Relaxed structures: TiNiSi2

In TiNiSi2, one Ti atom in 8 was replaced by Sc or Ta. All runs used one cell of 32 atoms, in which the atoms and the lattice relaxed.

Sc substituting for Ti in TiNiSi2 (P4/mmm), 1 in 8, relaxed in PBEsol (VASP):
{"group": "I4/mmm", "cell": {"a": 7.548, "c": 14.131}, "sites": [["Ni", "8f", 0.25, 0.25, 0.25], ["Ni", "8h", 0.2462, 0.2462, 0.5], ["Sc", "2a", 0, 0, 0], ["Si", "16n", 0, 0.2499, 0.3751], ["Si", "16n", 0, 0.2531, 0.1272], ["Ti", "2b", 0, 0, 0.5], ["Ti", "4c", 0, 0.5, 0], ["Ti", "4d", 0, 0.5, 0.25], ["Ti", "4e", 0, 0, 0.25]]}

Ta substituting for Ti in TiNiSi2 (P4/mmm), 1 in 8, relaxed in PBEsol (VASP):
{"group": "I4/mmm", "cell": {"a": 7.568, "c": 13.993}, "sites": [["Ni", "8f", 0.25, 0.25, 0.25], ["Ni", "8h", 0.2454, 0.2454, 0.5], ["Si", "16n", 0, 0.2493, 0.3747], ["Si", "16n", 0, 0.253, 0.1264], ["Ta", "2a", 0, 0, 0], ["Ti", "2b", 0, 0, 0.5], ["Ti", "4c", 0, 0.5, 0], ["Ti", "4d", 0, 0.5, 0.25], ["Ti", "4e", 0, 0, 0.2489]]}
